Cubic Ba3SrHf4O12 from first principles

Ba3SrHf4O12 was built from SrFeO3 (Pm-3m) by replacing Fe by Hf, then replacing 75% of the Sr by Ba in an ordered pattern.

Method
The geometry is from PBE (VASP, 520 eV cutoff) under symmetry constraints. Values from the machine-learned potential MACE-MPA-0 follow a separate relaxation.

Computing times, on virtual CPUs of a shared server
Method | k-points | One run
PBE (VASP) | 3×3×3 | 2.7 min on 1 CPU
MACE-MPA-0 | n/a | under 1 s on 1 CPU
One run is the wall time to compute the 20-atom cell from scratch, at fixed geometry with those k-points, plus any analysis of its bands, orbitals and charges, which differs between methods.

Properties
Property | Method and value
Band gap (eV) | PBE gives 3.63
Formation energy (eV/atom) | PBE gives −3.399, MACE-MPA-0 gives −3.525
Volume per atom (Å³) | PBE gives 14.60, MACE-MPA-0 gives 14.70
Bulk modulus (GPa) | MACE-MPA-0 gives 161

In PBE the gap is nearly direct in this ordered cell; the valence edge is mainly O p; the conduction edge is mainly Hf d.

Stability
At 0 K, PBE finds a vibration that is very soft or unstable.

Structure
Cubic, Im-3m (No. 229), with a = 8.359 Å
O 24h (0, 0.249, 0.249)
Hf 8c (1/4, 1/4, 1/4)
Ba 6b (0, 0, 1/2)
Sr 2a (0, 0, 0)

Hf has 6 O at 2.09 Å.